Relaxed structures: Ba3NF3

In Ba3NF3, every Ba atom was replaced by Ca or Sr. Each began in the structure of Ba3NF3, and the atoms and the lattice relaxed within its symmetry.

Ba3NF3 (P21/m), relaxed in HISS+SOC (our DFT code):
{"group": "P2_1/m", "cell": {"a": 7.591, "b": 4.034, "c": 10.602, "beta": 101.94}, "sites": [["Ba", "2e", 0.081, 0.75, 0.3674], ["Ba", "2e", 0.2248, 0.75, 0.9227], ["Ba", "2e", 0.4034, 0.25, 0.653], ["F", "2e", 0.0105, 0.75, 0.1083], ["F", "2e", 0.3519, 0.25, 0.3935], ["F", "2e", 0.4473, 0.25, 0.9008], ["N", "2e", 0.1671, 0.75, 0.6572]]}

Ba3NF3 (P21/m), relaxed in PBEsol+D3 (SIESTA):
{"group": "P2_1/m", "cell": {"a": 7.498, "b": 4.012, "c": 10.412, "beta": 102.29}, "sites": [["Ba", "2e", 0.0863, 0.75, 0.3691], ["Ba", "2e", 0.2243, 0.75, 0.9256], ["Ba", "2e", 0.4093, 0.25, 0.655], ["F", "2e", 0.0107, 0.75, 0.1074], ["F", "2e", 0.3522, 0.25, 0.3929], ["F", "2e", 0.4453, 0.25, 0.9038], ["N", "2e", 0.1676, 0.75, 0.6545]]}

Ca3NF3 (P21/m), relaxed in PBEsol (our DFT code):
{"group": "P2_1/m", "cell": {"a": 6.583, "b": 3.518, "c": 9.219, "beta": 101.3}, "sites": [["Ca", "2e", 0.0803, 0.75, 0.3732], ["Ca", "2e", 0.2218, 0.75, 0.912], ["Ca", "2e", 0.4007, 0.25, 0.648], ["F", "2e", 0.0186, 0.75, 0.1136], ["F", "2e", 0.3513, 0.25, 0.386], ["F", "2e", 0.4522, 0.25, 0.8946], ["N", "2e", 0.1669, 0.75, 0.6474]]}

Ca3NF3 (P21/m), relaxed in PBEsol+D3 (SIESTA):
{"group": "P2_1/m", "cell": {"a": 6.536, "b": 3.504, "c": 9.184, "beta": 101.47}, "sites": [["Ca", "2e", 0.0816, 0.75, 0.3737], ["Ca", "2e", 0.2214, 0.75, 0.9131], ["Ca", "2e", 0.4032, 0.25, 0.649], ["F", "2e", 0.0229, 0.75, 0.1137], ["F", "2e", 0.3507, 0.25, 0.3858], ["F", "2e", 0.4544, 0.25, 0.8959], ["N", "2e", 0.1676, 0.75, 0.6479]]}

Sr3NF3 (P21/m), relaxed in PBEsol (our DFT code):
{"group": "P2_1/m", "cell": {"a": 7.048, "b": 3.772, "c": 9.814, "beta": 101.66}, "sites": [["F", "2e", 0.0127, 0.75, 0.1099], ["F", "2e", 0.3514, 0.25, 0.3887], ["F", "2e", 0.4494, 0.25, 0.8988], ["N", "2e", 0.1678, 0.75, 0.6501], ["Sr", "2e", 0.082, 0.75, 0.3711], ["Sr", "2e", 0.2237, 0.75, 0.9186], ["Sr", "2e", 0.4043, 0.25, 0.6506]]}

Sr3NF3 (P21/m), relaxed in r2SCAN (our DFT code):
{"group": "P2_1/m", "cell": {"a": 7.074, "b": 3.801, "c": 9.883, "beta": 101.66}, "sites": [["F", "2e", 0.0147, 0.75, 0.1098], ["F", "2e", 0.351, 0.25, 0.3888], ["F", "2e", 0.4506, 0.25, 0.8996], ["N", "2e", 0.1687, 0.75, 0.6506], ["Sr", "2e", 0.0817, 0.75, 0.3711], ["Sr", "2e", 0.224, 0.75, 0.9192], ["Sr", "2e", 0.4057, 0.25, 0.6512]]}

Sr3NF3 (P21/m), relaxed in HISS+SOC (our DFT code):
{"group": "P2_1/m", "cell": {"a": 7.068, "b": 3.79, "c": 9.879, "beta": 101.62}, "sites": [["F", "2e", 0.0146, 0.75, 0.1102], ["F", "2e", 0.3515, 0.25, 0.3888], ["F", "2e", 0.4508, 0.25, 0.8987], ["N", "2e", 0.1684, 0.75, 0.6502], ["Sr", "2e", 0.0804, 0.75, 0.3717], ["Sr", "2e", 0.2236, 0.75, 0.9176], ["Sr", "2e", 0.4035, 0.25, 0.6504]]}

Sr3NF3 (P21/m), relaxed in PBEsol+D3 (SIESTA):
{"group": "P2_1/m", "cell": {"a": 6.995, "b": 3.755, "c": 9.781, "beta": 101.95}, "sites": [["F", "2e", 0.0177, 0.75, 0.1104], ["F", "2e", 0.3508, 0.25, 0.3885], ["F", "2e", 0.4511, 0.25, 0.9004], ["N", "2e", 0.1686, 0.75, 0.6501], ["Sr", "2e", 0.0837, 0.75, 0.3721], ["Sr", "2e", 0.2228, 0.75, 0.9187], ["Sr", "2e", 0.4078, 0.25, 0.6519]]}

Sr3NF3 (P21/m), held on the lattice of Ba3NF3, relaxed in HSE06 (our DFT code):
{"group": "P2_1/m", "cell": {"a": 7.63, "b": 4.041, "c": 10.639, "beta": 101.88}, "sites": [["F", "2e", 0.0511, 0.25, 0.8638], ["F", "2e", 0.3573, 0.25, 0.3956], ["F", "2e", 0.4431, 0.25, 0.8707], ["N", "2e", 0.1711, 0.75, 0.6321], ["Sr", "2e", 0.0647, 0.75, 0.3775], ["Sr", "2e", 0.2407, 0.75, 0.8762], ["Sr", "2e", 0.3958, 0.25, 0.6324]]}

Sr3NF3 (P21/m), held on the lattice of Ba3NF3, relaxed in PBEsol (our DFT code):
{"group": "P2_1/m", "cell": {"a": 7.542, "b": 4.012, "c": 10.492, "beta": 102.08}, "sites": [["F", "2e", 0.0648, 0.25, 0.8679], ["F", "2e", 0.3551, 0.25, 0.394], ["F", "2e", 0.4604, 0.25, 0.8766], ["N", "2e", 0.175, 0.75, 0.6338], ["Sr", "2e", 0.0616, 0.75, 0.3743], ["Sr", "2e", 0.2535, 0.75, 0.8832], ["Sr", "2e", 0.4006, 0.25, 0.6329]]}

Sr3NF3 (P21/m), held on the lattice of Ba3NF3, relaxed in r2SCAN (our DFT code):
{"group": "P2_1/m", "cell": {"a": 7.601, "b": 4.052, "c": 10.604, "beta": 102.17}, "sites": [["F", "2e", 0.0665, 0.25, 0.8681], ["F", "2e", 0.3537, 0.25, 0.3946], ["F", "2e", 0.463, 0.25, 0.8784], ["N", "2e", 0.1766, 0.75, 0.6343], ["Sr", "2e", 0.0608, 0.75, 0.3743], ["Sr", "2e", 0.2553, 0.75, 0.8843], ["Sr", "2e", 0.4016, 0.25, 0.6337]]}

Sr3NF3 (P21/m), held on the lattice of Ba3NF3, relaxed in PBEsol+D3 (SIESTA):
{"group": "P2_1/m", "cell": {"a": 7.498, "b": 4.012, "c": 10.411, "beta": 102.28}, "sites": [["F", "2e", 0.0572, 0.25, 0.8742], ["F", "2e", 0.3499, 0.25, 0.3927], ["F", "2e", 0.4631, 0.25, 0.8834], ["N", "2e", 0.1755, 0.75, 0.6374], ["Sr", "2e", 0.0647, 0.75, 0.373], ["Sr", "2e", 0.2506, 0.75, 0.8919], ["Sr", "2e", 0.4015, 0.25, 0.6369]]}
